Relaxed structures: FePt

Films of FePt with (11-20) faces were cut to different thicknesses. Each has the bulk's composition, and bare surfaces. Indices refer to the conventional cell of the ordered crystal (R-3m). On the cubic axes of the simpler crystal in which Fe and Pt aren't told apart, (11-20) is of the type {110}. The in-plane lattice was held at the bulk's, and all atoms relaxed.

The (11-20) surface of FePt (R-3m), 4.0 Å film, spin-polarized, relaxed in PBEsol (VASP):
6
Lattice="4.5872 0 0 -1.5776 4.3843 0 0 0 15.6902" pbc="T T F"
Pt -0.789 2.192 6.536
Fe 2.294 0 6.676
Pt 0 0 7.845
Fe 1.505 2.192 7.845
Fe 2.294 0 9.014
Pt -0.789 2.192 9.154

The (11-20) surface of FePt (R-3m), 5.4 Å film, spin-polarized, relaxed in PBEsol (VASP):
8
Lattice="4.5872 0 0 -1.5776 4.3843 0 0 0 17.0354" pbc="T T F"
Pt -0.789 2.192 6.57
Fe 2.294 0 6.721
Pt 0 0 7.756
Fe 1.505 2.192 7.829
Fe 2.294 0 9.206
Pt -0.789 2.192 9.279
Fe 1.505 2.192 10.314
Pt 0 0 10.466

The (11-20) surface of FePt (R-3m), 6.7 Å film, spin-polarized, relaxed in PBEsol (VASP):
10
Lattice="4.5872 0 0 -1.5776 4.3843 0 0 0 18.3805" pbc="T T F"
Pt -0.789 2.192 6.56
Fe 2.294 0 6.701
Pt 0 0 7.79
Fe 1.505 2.192 7.835
Fe 2.294 0 9.19
Pt -0.789 2.192 9.19
Fe 1.505 2.192 10.546
Pt 0 0 10.591
Fe 2.294 0 11.679
Pt -0.789 2.192 11.82

The (11-20) surface of FePt (R-3m), 8.1 Å film, spin-polarized, relaxed in PBEsol (VASP):
12
Lattice="4.5872 0 0 -1.5776 4.3843 0 0 0 19.7256" pbc="T T F"
Pt -0.789 2.192 6.561
Fe 2.294 0 6.695
Pt 0 0 7.779
Fe 1.505 2.192 7.839
Fe 2.294 0 9.161
Pt -0.789 2.192 9.228
Pt 0 0 10.498
Fe 1.505 2.192 10.564
Fe 2.294 0 11.887
Pt -0.789 2.192 11.946
Fe 1.505 2.192 13.031
Pt 0 0 13.165
